Monoclinic MgCu2GeSeTe3 from first principles

MgCu2GeSeTe3 was derived from MgCu2SiSTe3 (Cm) by replacing S by Se, then replacing Si by Ge.

r2SCAN: meta-GGA DFT (our DFT code), gave the structure
HSE06: hybrid DFT (our DFT code), relaxed for itself
PBEsol: plane-wave DFT (our DFT code), relaxed for itself

Computing times, on virtual CPUs of a shared AMD EPYC server
Method | k-points | One run
r2SCAN (our DFT code) | 5×5×5 | 3 min on 1 CPU
PBEsol (our DFT code) | 5×5×5 | 72 s on 1 CPU
M11-L (VASP) | 5×5×5 | not given
mBJ (VASP) | 5×5×5 | not given
r2SCAN50 (VASP) | 3×3×3 | not given
HSE06 (our DFT code) | 3×3×3 | 2.3 min on 1 CPU
One run is the wall time to compute the 8-atom cell from scratch, at fixed geometry with those k-points, plus any analysis of its bands, orbitals and charges, which differs between methods. Semilocal runs correct the energies, forces and stresses of HSE06 (our DFT code) for a coarse k-mesh, and a single run's time leaves them out.

Spin-orbit coupling is left out of the properties listed below, though the crystal holds Te. The HSE06 k-mesh is coarse, which can put its gap about 0.05 eV off.

Property | r2SCAN | HSE06 | PBEsol
Band gap (eV) | 0.37 | 1.00 | 0.12
Formation energy (eV/atom) | −0.388 | −0.450 | −0.279
Volume per atom (Å³) | 26.89 | 27.13 | 26.36
Bulk modulus (GPa) | n/a | n/a | 54
Harmonic-mean hole mass (m_e) | n/a | 0.28 | n/a
Shear modulus (GPa) | n/a | n/a | 20

In r2SCAN the gap is nearly direct; the valence edge is mainly Te p and Cu d; the conduction edge is mainly Te p and Ge s. r2SCAN50 typically makes a semiconductor's gap 2.2 eV too wide. The hybrid r2SCAN50 in the program VASP disagrees on the band gap, giving 3.17 eV.

At 0 K, r2SCAN finds no imaginary vibration at the zone centre.

The crystal is monoclinic, Cm (No. 8), with a = 8.565 Å, b = 8.571 Å, c = 7.227 Å, β = 125.8°. Its sites are Mg 2a (0.531, 0, 0.541); Ge 2a (0.999, 0, 0.527); Se 2a (0.904, 0, 0.787); Cu 4b (0.005, 0.237, 0.011); Te 2a (0.378, 0, 0.798), 4b (0.373, 0.259, 0.252). Mg has 1 Se at 2.60 and 3 Te at 2.80 to 2.82 Å; Cu has 1 Se at 2.42 and 3 Te at 2.57 to 2.58 Å; Ge has 1 Se at 2.45 and 3 Te at 2.62 to 2.63 Å.